Relaxed structures: HfTaS2Te2

Biaxial strain was applied to a sheet of HfTaS2Te2 in its plane. Positive strain is tensile. Only the atoms relaxed in the strained cells.

A sheet of HfTaS2Te2, relaxed in PBEsol (GPAW):
6
Lattice="6.2218 0 0 0 3.5323 0 0 0 16.8657" pbc="T T F"
Te 0.999 1.766 6.516
S 4.203 0 7.008
Ta 0 0 8.433
Hf 3.111 1.766 8.433
S 2.019 0 9.858
Te 5.223 1.766 10.349

A sheet of HfTaS2Te2, relaxed in LDA (Quantum ESPRESSO):
6
Lattice="6.1799 0 0 0 3.504 0 0 0 16.8657" pbc="T T F"
Te 0.996 1.752 6.522
S 4.175 0 7.023
Ta 0 0 8.433
Hf 3.09 1.752 8.433
S 2.005 0 9.842
Te 5.184 1.752 10.343

A sheet of HfTaS2Te2, relaxed in r2SCAN+rVV10 (VASP):
6
Lattice="6.31 0 0 0 3.6289 0 0 0 16.8657" pbc="T T F"
Te 1.012 1.814 6.537
S 4.256 0 7.052
Ta 0 0 8.433
Hf 3.155 1.814 8.433
S 2.054 0 9.813
Te 5.298 1.814 10.329

A sheet of HfTaS2Te2, -0.5% biaxial strain in its plane, relaxed in r2SCAN (VASP):
6
Lattice="6.308 0 0 0 3.6313 0 0 0 16.8657" pbc="T T F"
Te 1.011 1.816 6.536
S 4.255 0 7.053
Ta 0 0 8.433
Hf 3.154 1.816 8.433
S 2.053 0 9.812
Te 5.297 1.816 10.33

A sheet of HfTaS2Te2, -0.5% biaxial strain in its plane, relaxed in PBEsol (GPAW):
6
Lattice="6.1895 0 0 0 3.5165 0 0 0 16.8657" pbc="T T F"
Te 0.994 1.758 6.508
S 4.179 0 6.999
Ta 0 0 8.433
Hf 3.095 1.758 8.433
S 2.01 0 9.867
Te 5.196 1.758 10.357

A sheet of HfTaS2Te2, -0.5% biaxial strain in its plane, relaxed in LDA (Quantum ESPRESSO):
6
Lattice="6.149 0 0 0 3.4861 0 0 0 16.8657" pbc="T T F"
Te 0.992 1.743 6.513
S 4.153 0 7.014
Ta 0 0 8.433
Hf 3.074 1.743 8.433
S 1.996 0 9.852
Te 5.157 1.743 10.352

A sheet of HfTaS2Te2, -0.5% biaxial strain in its plane, relaxed in r2SCAN+rVV10 (VASP):
6
Lattice="6.2784 0 0 0 3.6107 0 0 0 16.8657" pbc="T T F"
Te 1.007 1.805 6.53
S 4.234 0 7.043
Ta 0 0 8.433
Hf 3.139 1.805 8.433
S 2.045 0 9.823
Te 5.271 1.805 10.336

A sheet of HfTaS2Te2, +0.5% biaxial strain in its plane, relaxed in r2SCAN (VASP):
6
Lattice="6.3714 0 0 0 3.6678 0 0 0 16.8657" pbc="T T F"
Te 1.02 1.834 6.549
S 4.3 0 7.072
Ta 0 0 8.433
Hf 3.186 1.834 8.433
S 2.071 0 9.793
Te 5.351 1.834 10.316

A sheet of HfTaS2Te2, +0.5% biaxial strain in its plane, relaxed in PBEsol (GPAW):
6
Lattice="6.2518 0 0 0 3.5518 0 0 0 16.8657" pbc="T T F"
Te 1.003 1.776 6.525
S 4.224 0 7.017
Ta 0 0 8.433
Hf 3.126 1.776 8.433
S 2.028 0 9.849
Te 5.248 1.776 10.341

A sheet of HfTaS2Te2, +0.5% biaxial strain in its plane, relaxed in LDA (Quantum ESPRESSO):
6
Lattice="6.2108 0 0 0 3.5212 0 0 0 16.8657" pbc="T T F"
Te 1.001 1.761 6.53
S 4.197 0 7.032
Ta 0 0 8.433
Hf 3.105 1.761 8.433
S 2.014 0 9.833
Te 5.21 1.761 10.335

A sheet of HfTaS2Te2, +0.5% biaxial strain in its plane, relaxed in r2SCAN+rVV10 (VASP):
6
Lattice="6.3415 0 0 0 3.647 0 0 0 16.8657" pbc="T T F"
Te 1.016 1.823 6.544
S 4.279 0 7.062
Ta 0 0 8.433
Hf 3.171 1.823 8.433
S 2.062 0 9.804
Te 5.325 1.823 10.322

A sheet of HfTaS2Te2, +1% biaxial strain in its plane, relaxed in r2SCAN (VASP):
6
Lattice="6.4031 0 0 0 3.686 0 0 0 16.8657" pbc="T T F"
Te 1.024 1.843 6.556
S 4.323 0 7.082
Ta 0 0 8.433
Hf 3.202 1.843 8.433
S 2.08 0 9.784
Te 5.379 1.843 10.31

A sheet of HfTaS2Te2, +1% biaxial strain in its plane, relaxed in PBEsol (GPAW):
6
Lattice="6.2829 0 0 0 3.5695 0 0 0 16.8657" pbc="T T F"
Te 1.008 1.785 6.532
S 4.246 0 7.026
Ta 0 0 8.433
Hf 3.141 1.785 8.433
S 2.036 0 9.839
Te 5.275 1.785 10.334

A sheet of HfTaS2Te2, +1% biaxial strain in its plane, relaxed in LDA (Quantum ESPRESSO):
6
Lattice="6.2417 0 0 0 3.5387 0 0 0 16.8657" pbc="T T F"
Te 1.005 1.769 6.538
S 4.219 0 7.042
Ta 0 0 8.433
Hf 3.121 1.769 8.433
S 2.023 0 9.824
Te 5.237 1.769 10.327

A sheet of HfTaS2Te2, +1% biaxial strain in its plane, relaxed in r2SCAN+rVV10 (VASP):
6
Lattice="6.3731 0 0 0 3.6651 0 0 0 16.8657" pbc="T T F"
Te 1.021 1.833 6.551
S 4.302 0 7.071
Ta 0 0 8.433
Hf 3.187 1.833 8.433
S 2.071 0 9.794
Te 5.353 1.833 10.315
